Relaxed structures: BaSrHfTiO6

In BaSrHfTiO6, every Ti atom was replaced by Zr, Nb or Sn. Each began in the structure of BaSrHfTiO6, and the atoms and the lattice relaxed within its symmetry.

BaSrHfZrO6 (Pmmm), held on the lattice of BaSrHfTiO6, relaxed in PBE (Quantum ESPRESSO):
{"group": "Pmmm", "cell": {"a": 4.1, "b": 5.755, "c": 5.758}, "sites": [["Ba", "1a", 0, 0, 0], ["Hf", "1f", 0.5, 0.5, 0], ["O", "1c", 0, 0, 0.5], ["O", "1e", 0, 0.5, 0], ["O", "4v", 0.5, 0.2545, 0.253], ["Sr", "1g", 0, 0.5, 0.5], ["Zr", "1d", 0.5, 0, 0.5]]}
